Computed properties of ZrHf3O8 (C222)

This crystal was derived from ZrTi3O8 (C222; itself made from TiO2 by substitution) by replacing Ti by Hf.

Structure relaxed by PBE in the program VASP. Also run on that structure: the hybrid HSE06 (VASP). Relaxed separately: the machine-learned potential MACE-MPA-0.

Computing times, on virtual CPUs of a shared server
Method | k-points | One run
PBE (VASP) | 5×5×4 | 3.1 min on 2 CPUs
HSE06 (VASP) | 3×3×3 | 11 min on 8 CPUs
MACE-MPA-0 | n/a | under 1 s on 1 CPU
One run is the wall time to compute the 12-atom cell from scratch, at fixed geometry with those k-points, plus any analysis of its bands, orbitals and charges, which differs between methods.

The crystal is orthorhombic (C222). Its primitive cell in POSCAR format:
ZrHf3O8
1.0
0 2.837 -5.3132
0 2.837 5.3132
5.6742 -0.0001 0
O Hf Zr
8 3 1
Direct
0.7 0.7983 0.7487
0.2034 0.7966 0
0.3 0.2017 0.7487
0.7966 0.2034 0
0.2017 0.3 0.2513
0.7019 0.2981 0.5
0.7983 0.7 0.2513
0.2981 0.7019 0.5
0.5 0 0.7495
0.5 0.5 0.5
0 0.5 0.2505
0 0 0

Hf has 6 O at 2.06 to 2.15 Å; Zr has 6 O at 2.08 to 2.16 Å.

Band gap (eV): PBE gives 4.24, HSE06 gives 5.87
Formation energy (eV/atom): PBE gives −3.544, MACE-MPA-0 gives −3.674
Volume per atom (Å³): PBE gives 14.26, MACE-MPA-0 gives 14.44
Bulk modulus (GPa): PBE gives 182, MACE-MPA-0 gives 162
Harmonic-mean electron mass (m_e): PBE gives 0.646
Shear modulus (GPa): PBE gives 47, MACE-MPA-0 gives 43
Debye temperature from elasticity (K): PBE gives 351, MACE-MPA-0 gives 335

In PBE the gap is nearly direct; the valence edge is mainly O p; the conduction edge is mainly Hf d and Zr d.

At 0 K, PBE finds no imaginary vibration at the zone centre.